Relaxed structures: TiIrCo2

One point defect at a time was put into TiIrCo2: Ti vacancy; Co-on-Ir antisite. The perfect cell has 32 atoms. Its lattice was held, and the atoms relaxed.

A neutral Ti vacancy in TiIrCo2 (P4/mmm), 32-atom cell, relaxed in r2SCAN:
{"group": "I4/mmm", "cell": {"a": 7.315, "c": 14.643}, "sites": [["Co", "16n", 0, 0.2434, 0.1241], ["Co", "16n", 0, 0.2488, 0.3769], ["Ir", "8f", 0.25, 0.25, 0.25], ["Ir", "8h", 0.2353, 0.2353, 0], ["Ti", "2b", 0, 0, 0.5], ["Ti", "4c", 0, 0.5, 0], ["Ti", "4d", 0, 0.5, 0.25], ["Ti", "4e", 0, 0, 0.2522]]}

A neutral Ti vacancy in TiIrCo2 (P4/mmm), 32-atom cell, relaxed in PBEsol:
{"group": "I4/mmm", "cell": {"a": 7.301, "c": 14.503}, "sites": [["Co", "16n", 0, 0.2431, 0.1237], ["Co", "16n", 0, 0.2486, 0.3766], ["Ir", "8f", 0.25, 0.25, 0.25], ["Ir", "8h", 0.2365, 0.2365, 0], ["Ti", "2b", 0, 0, 0.5], ["Ti", "4c", 0, 0.5, 0], ["Ti", "4d", 0, 0.5, 0.25], ["Ti", "4e", 0, 0, 0.2522]]}

A neutral Co-on-Ir antisite in TiIrCo2 (P4/mmm), 32-atom cell, spin-polarized, relaxed in r2SCAN:
{"group": "I4/mmm", "cell": {"a": 7.315, "c": 14.643}, "sites": [["Co", "2b", 0, 0, 0.5], ["Co", "16n", 0, 0.2441, 0.3774], ["Co", "16n", 0, 0.2519, 0.1249], ["Ir", "2a", 0, 0, 0], ["Ir", "4c", 0, 0.5, 0], ["Ir", "4d", 0, 0.5, 0.25], ["Ir", "4e", 0, 0, 0.2491], ["Ti", "8f", 0.25, 0.25, 0.25], ["Ti", "8h", 0.2492, 0.2492, 0]]}

A neutral Co-on-Ir antisite in TiIrCo2 (P4/mmm), 32-atom cell, spin-polarized, relaxed in PBEsol:
{"group": "I4/mmm", "cell": {"a": 7.301, "c": 14.503}, "sites": [["Co", "2b", 0, 0, 0.5], ["Co", "16n", 0, 0.2465, 0.3764], ["Co", "16n", 0, 0.2501, 0.1245], ["Ir", "2a", 0, 0, 0], ["Ir", "4c", 0, 0.5, 0], ["Ir", "4d", 0, 0.5, 0.25], ["Ir", "4e", 0, 0, 0.2502], ["Ti", "8f", 0.25, 0.25, 0.25], ["Ti", "8h", 0.2459, 0.2459, 0.5]]}
